Triclinic C12H8Br2AgN4 from first principles

C12H8Br2AgN4 was derived from C12H8Br2CuN4 (P-1) by replacing Cu by Ag.

r2SCAN+D3(BJ): meta-GGA DFT, gave the structure
rVV10: plane-wave DFT, relaxed for itself

Computing times, on virtual CPUs of a shared AMD EPYC server
Method | k-points | One run
r2SCAN+D3(BJ) | 5×5×5 | 2.7 min on 1 CPU
rVV10 | 5×5×5 | 92 s on 1 CPU
HSE06+D3(BJ) | 5×5×5 | 73 s on 8 CPUs
One run is the wall time to compute the 27-atom cell from scratch, at fixed geometry with those k-points, plus any analysis of its bands, orbitals and charges, which differs between methods.

The formation energy's elemental references include the Br2 molecule and diamond-cubic C. The density of states is a broadened average over interpolated bands, and can be 20% or more from the value at the Fermi level itself. A review of the runs doubts the band gap, density of states and formation energy, as a missing or small moment may come from starting with too little spin, or none.

The crystal is triclinic, P-1 (No. 2), with a = 7.114 Å, b = 7.183 Å, c = 8.047 Å, α = 63.8°, β = 64.3°, γ = 79.7°. Its sites are H 2i (0.005, 0.476, 0.821), 2i (0.173, 0.777, 0.496), 2i (0.437, 0.712, 0.197), 2i (0.303, 0.058, 0.568); C 2i (0.115, 0.453, 0.687), 2i (0.212, 0.620, 0.506), 2i (0.356, 0.585, 0.340), 2i (0.394, 0.380, 0.362), 2i (0.284, 0.219, 0.547), 2i (0.549, 0.327, 0.205); N 2i (0.150, 0.257, 0.705), 2i (0.679, 0.277, 0.084); Ag 1a (0, 0, 0); Br 2i (0.169, 0.137, 0.153).

Property | r2SCAN+D3(BJ) | rVV10
Formation energy (eV/atom) | 0.006 | −0.035
Volume per atom (Å³) | 12.31 | 12.44
Density of states within 0.4 eV of E_F (states/eV per atom) | 0.10 | 0.10

It has no band gap in r2SCAN+D3(BJ), and the states at the Fermi level are mainly Br p and Ag d. It has none in HSE06+D3(BJ) either.